Relaxed structures: HfSnSSe3

Biaxial strain was applied to a sheet of HfSnSSe3 in its plane. Positive strain is tensile. Only the atoms relaxed in the strained cells.

A sheet of HfSnSSe3, relaxed in PBEsol (VASP):
6
Lattice="6.598 0 0 0 3.6704 0 0 0 16.2459" pbc="T T F"
Se 5.551 1.835 6.536
S 2.218 0 6.639
Hf 3.274 1.835 7.918
Sn 6.537 0 8.244
Se 4.276 0 9.668
Se 1.237 1.835 9.707

A sheet of HfSnSSe3, relaxed in PBE (GPAW):
6
Lattice="6.7187 0 0 0 3.7291 0 0 0 16.2459" pbc="T T F"
Se 5.652 1.865 6.532
S 2.282 0 6.628
Hf 3.328 1.865 7.918
Sn 6.644 0 8.248
Se 4.362 0 9.678
Se 1.247 1.865 9.708

A sheet of HfSnSSe3, -1.5% biaxial strain in its plane, relaxed in PBEsol (VASP):
6
Lattice="6.4985 0 0 0 3.6155 0 0 0 16.2459" pbc="T T F"
Se 5.466 1.808 6.509
S 2.171 0 6.62
Hf 3.229 1.808 7.927
Sn 6.446 0 8.235
Se 4.214 0 9.69
Se 1.218 1.808 9.732

A sheet of HfSnSSe3, -1.5% biaxial strain in its plane, relaxed in PBE (GPAW):
6
Lattice="6.6176 0 0 0 3.6731 0 0 0 16.2459" pbc="T T F"
Se 5.563 1.837 6.504
S 2.227 0 6.613
Hf 3.283 1.837 7.931
Sn 6.559 0 8.233
Se 4.303 0 9.697
Se 1.227 1.837 9.734

A sheet of HfSnSSe3, -1.5% biaxial strain in its plane, relaxed in r2SCAN (GPAW):
6
Lattice="6.5278 0 0 0 3.6969 0 0 0 16.2459" pbc="T T F"
Se 5.508 1.848 6.51
S 2.217 0 6.654
Hf 3.252 1.848 7.992
Sn 6.487 0 8.182
Se 4.265 0 9.678
Se 1.119 1.848 9.695

A sheet of HfSnSSe3, +1.5% biaxial strain in its plane, relaxed in PBEsol (VASP):
6
Lattice="6.6964 0 0 0 3.7256 0 0 0 16.2459" pbc="T T F"
Se 5.634 1.863 6.561
S 2.271 0 6.657
Hf 3.318 1.863 7.911
Sn 6.622 0 8.253
Se 4.338 0 9.648
Se 1.254 1.863 9.681

A sheet of HfSnSSe3, +1.5% biaxial strain in its plane, relaxed in PBE (GPAW):
6
Lattice="6.8192 0 0 0 3.785 0 0 0 16.2459" pbc="T T F"
S 2.5 0 6.554
Se 5.811 1.893 6.602
Hf 3.377 1.893 7.862
Sn 6.598 0 8.366
Se 1.236 1.893 9.632
Se 4.345 0 9.695

A sheet of HfSnSSe3, +1.5% biaxial strain in its plane, relaxed in r2SCAN (GPAW):
6
Lattice="6.7267 0 0 0 3.8095 0 0 0 16.2459" pbc="T T F"
Se 5.685 1.905 6.562
S 2.318 0 6.691
Hf 3.343 1.905 7.962
Sn 6.65 0 8.216
Se 4.387 0 9.636
Se 1.161 1.905 9.645

A sheet of HfSnSSe3, +3% biaxial strain in its plane, relaxed in PBEsol (VASP) (doubtful):
6
Lattice="6.7953 0 0 0 3.7807 0 0 0 16.2459" pbc="T T F"
S 2.483 0 6.6
Se 5.78 1.89 6.62
Hf 3.371 1.89 7.869
Sn 6.581 0 8.355
Se 1.237 1.89 9.6
Se 4.331 0 9.668

A sheet of HfSnSSe3, +3% biaxial strain in its plane, relaxed in PBE (GPAW):
6
Lattice="6.9199 0 0 0 3.841 0 0 0 16.2459" pbc="T T F"
S 2.609 0 6.558
Se 5.881 1.92 6.625
Hf 3.427 1.92 7.863
Sn 6.656 0 8.38
Se 1.245 1.92 9.588
Se 4.403 0 9.698

A sheet of HfSnSSe3, +3% biaxial strain in its plane, relaxed in r2SCAN (GPAW):
6
Lattice="6.8261 0 0 0 3.8658 0 0 0 16.2459" pbc="T T F"
S 2.483 0 6.641
Se 5.798 1.933 6.615
Hf 3.381 1.933 7.897
Sn 6.635 0 8.313
Se 1.196 1.933 9.594
Se 4.398 0 9.652
